Relaxed structures: Pb8S6SeTe

A uniaxial stress strained Pb8S6SeTe along [0001]. Positive strain is tensile. The atoms and the rest of the lattice relaxed, so that the only stress is the imposed one.

Pb8S6SeTe (R-3m), relaxed in SCAN (VASP):
{"group": "R-3m", "cell": {"a": 4.268, "c": 83.764}, "sites": [["Pb", "6c", 0, 0, 0.0619], ["Pb", "6c", 0, 0, 0.191], ["Pb", "6c", 0, 0, 0.3117], ["Pb", "6c", 0, 0, 0.4355], ["S", "6c", 0, 0, 0.1223], ["S", "6c", 0, 0, 0.2513], ["S", "6c", 0, 0, 0.3751], ["Se", "3a", 0, 0, 0], ["Te", "3b", 0, 0, 0.5]]}

Pb8S6SeTe (R-3m), relaxed in WC (SIESTA):
{"group": "R-3m", "cell": {"a": 4.263, "c": 83.534}, "sites": [["Pb", "6c", 0, 0, 0.062], ["Pb", "6c", 0, 0, 0.191], ["Pb", "6c", 0, 0, 0.3116], ["Pb", "6c", 0, 0, 0.4356], ["S", "6c", 0, 0, 0.1224], ["S", "6c", 0, 0, 0.2512], ["S", "6c", 0, 0, 0.3752], ["Se", "3a", 0, 0, 0], ["Te", "3b", 0, 0, 0.5]]}

Pb8S6SeTe (R-3m), -0.5% uniaxial strain along [0001], relaxed in PBE (VASP):
{"group": "R-3m", "cell": {"a": 4.321, "c": 84.168}, "sites": [["Pb", "6c", 0, 0, 0.062], ["Pb", "6c", 0, 0, 0.191], ["Pb", "6c", 0, 0, 0.3116], ["Pb", "6c", 0, 0, 0.4356], ["S", "6c", 0, 0, 0.1224], ["S", "6c", 0, 0, 0.2512], ["S", "6c", 0, 0, 0.3752], ["Se", "3a", 0, 0, 0], ["Te", "3b", 0, 0, 0.5]]}

Pb8S6SeTe (R-3m), -0.5% uniaxial strain along [0001], relaxed in SCAN (VASP):
{"group": "R-3m", "cell": {"a": 4.275, "c": 83.342}, "sites": [["Pb", "6c", 0, 0, 0.0619], ["Pb", "6c", 0, 0, 0.1911], ["Pb", "6c", 0, 0, 0.3117], ["Pb", "6c", 0, 0, 0.4354], ["S", "6c", 0, 0, 0.1223], ["S", "6c", 0, 0, 0.2513], ["S", "6c", 0, 0, 0.3751], ["Se", "3a", 0, 0, 0], ["Te", "3b", 0, 0, 0.5]]}

Pb8S6SeTe (R-3m), -0.5% uniaxial strain along [0001], relaxed in WC (SIESTA):
{"group": "R-3m", "cell": {"a": 4.271, "c": 83.116}, "sites": [["Pb", "6c", 0, 0, 0.062], ["Pb", "6c", 0, 0, 0.191], ["Pb", "6c", 0, 0, 0.3115], ["Pb", "6c", 0, 0, 0.4356], ["S", "6c", 0, 0, 0.1224], ["S", "6c", 0, 0, 0.2512], ["S", "6c", 0, 0, 0.3752], ["Se", "3a", 0, 0, 0], ["Te", "3b", 0, 0, 0.5]]}

Pb8S6SeTe (R-3m), -1% uniaxial strain along [0001], relaxed in PBE (VASP):
{"group": "R-3m", "cell": {"a": 4.328, "c": 83.745}, "sites": [["Pb", "6c", 0, 0, 0.062], ["Pb", "6c", 0, 0, 0.191], ["Pb", "6c", 0, 0, 0.3116], ["Pb", "6c", 0, 0, 0.4356], ["S", "6c", 0, 0, 0.1224], ["S", "6c", 0, 0, 0.2512], ["S", "6c", 0, 0, 0.3752], ["Se", "3a", 0, 0, 0], ["Te", "3b", 0, 0, 0.5]]}

Pb8S6SeTe (R-3m), -1% uniaxial strain along [0001], relaxed in SCAN (VASP):
{"group": "R-3m", "cell": {"a": 4.282, "c": 82.923}, "sites": [["Pb", "6c", 0, 0, 0.0619], ["Pb", "6c", 0, 0, 0.1911], ["Pb", "6c", 0, 0, 0.3116], ["Pb", "6c", 0, 0, 0.4354], ["S", "6c", 0, 0, 0.1222], ["S", "6c", 0, 0, 0.2514], ["S", "6c", 0, 0, 0.3751], ["Se", "3a", 0, 0, 0], ["Te", "3b", 0, 0, 0.5]]}

Pb8S6SeTe (R-3m), -1% uniaxial strain along [0001], relaxed in WC (SIESTA):
{"group": "R-3m", "cell": {"a": 4.278, "c": 82.698}, "sites": [["Pb", "6c", 0, 0, 0.062], ["Pb", "6c", 0, 0, 0.191], ["Pb", "6c", 0, 0, 0.3115], ["Pb", "6c", 0, 0, 0.4356], ["S", "6c", 0, 0, 0.1224], ["S", "6c", 0, 0, 0.2512], ["S", "6c", 0, 0, 0.3752], ["Se", "3a", 0, 0, 0], ["Te", "3b", 0, 0, 0.5]]}

Pb8S6SeTe (R-3m), -1.5% uniaxial strain along [0001], relaxed in PBE (VASP):
{"group": "R-3m", "cell": {"a": 4.335, "c": 83.322}, "sites": [["Pb", "6c", 0, 0, 0.062], ["Pb", "6c", 0, 0, 0.191], ["Pb", "6c", 0, 0, 0.3116], ["Pb", "6c", 0, 0, 0.4356], ["S", "6c", 0, 0, 0.1224], ["S", "6c", 0, 0, 0.2512], ["S", "6c", 0, 0, 0.3752], ["Se", "3a", 0, 0, 0], ["Te", "3b", 0, 0, 0.5]]}

Pb8S6SeTe (R-3m), -1.5% uniaxial strain along [0001], relaxed in SCAN (VASP):
{"group": "R-3m", "cell": {"a": 4.289, "c": 82.504}, "sites": [["Pb", "6c", 0, 0, 0.0619], ["Pb", "6c", 0, 0, 0.1911], ["Pb", "6c", 0, 0, 0.3116], ["Pb", "6c", 0, 0, 0.4354], ["S", "6c", 0, 0, 0.1222], ["S", "6c", 0, 0, 0.2514], ["S", "6c", 0, 0, 0.3751], ["Se", "3a", 0, 0, 0], ["Te", "3b", 0, 0, 0.5]]}

Pb8S6SeTe (R-3m), -1.5% uniaxial strain along [0001], relaxed in WC (SIESTA):
{"group": "R-3m", "cell": {"a": 4.286, "c": 82.28}, "sites": [["Pb", "6c", 0, 0, 0.062], ["Pb", "6c", 0, 0, 0.1911], ["Pb", "6c", 0, 0, 0.3115], ["Pb", "6c", 0, 0, 0.4356], ["S", "6c", 0, 0, 0.1224], ["S", "6c", 0, 0, 0.2512], ["S", "6c", 0, 0, 0.3752], ["Se", "3a", 0, 0, 0], ["Te", "3b", 0, 0, 0.5]]}

Pb8S6SeTe (R-3m), -1.5% uniaxial strain along [0001], other dimensions held, relaxed in PBE (VASP):
{"group": "R-3m", "cell": {"a": 4.314, "c": 83.322}, "sites": [["Pb", "6c", 0, 0, 0.062], ["Pb", "6c", 0, 0, 0.191], ["Pb", "6c", 0, 0, 0.3116], ["Pb", "6c", 0, 0, 0.4356], ["S", "6c", 0, 0, 0.1224], ["S", "6c", 0, 0, 0.2512], ["S", "6c", 0, 0, 0.3752], ["Se", "3a", 0, 0, 0], ["Te", "3b", 0, 0, 0.5]]}

Pb8S6SeTe (R-3m), -1.5% uniaxial strain along [0001], other dimensions held, relaxed in SCAN (VASP):
{"group": "R-3m", "cell": {"a": 4.267, "c": 82.504}, "sites": [["Pb", "6c", 0, 0, 0.0619], ["Pb", "6c", 0, 0, 0.1911], ["Pb", "6c", 0, 0, 0.3116], ["Pb", "6c", 0, 0, 0.4354], ["S", "6c", 0, 0, 0.1222], ["S", "6c", 0, 0, 0.2514], ["S", "6c", 0, 0, 0.3751], ["Se", "3a", 0, 0, 0], ["Te", "3b", 0, 0, 0.5]]}

Pb8S6SeTe (R-3m), -1.5% uniaxial strain along [0001], other dimensions held, relaxed in WC (SIESTA):
{"group": "R-3m", "cell": {"a": 4.263, "c": 82.28}, "sites": [["Pb", "6c", 0, 0, 0.062], ["Pb", "6c", 0, 0, 0.1911], ["Pb", "6c", 0, 0, 0.3115], ["Pb", "6c", 0, 0, 0.4356], ["S", "6c", 0, 0, 0.1224], ["S", "6c", 0, 0, 0.2512], ["S", "6c", 0, 0, 0.3752], ["Se", "3a", 0, 0, 0], ["Te", "3b", 0, 0, 0.5]]}
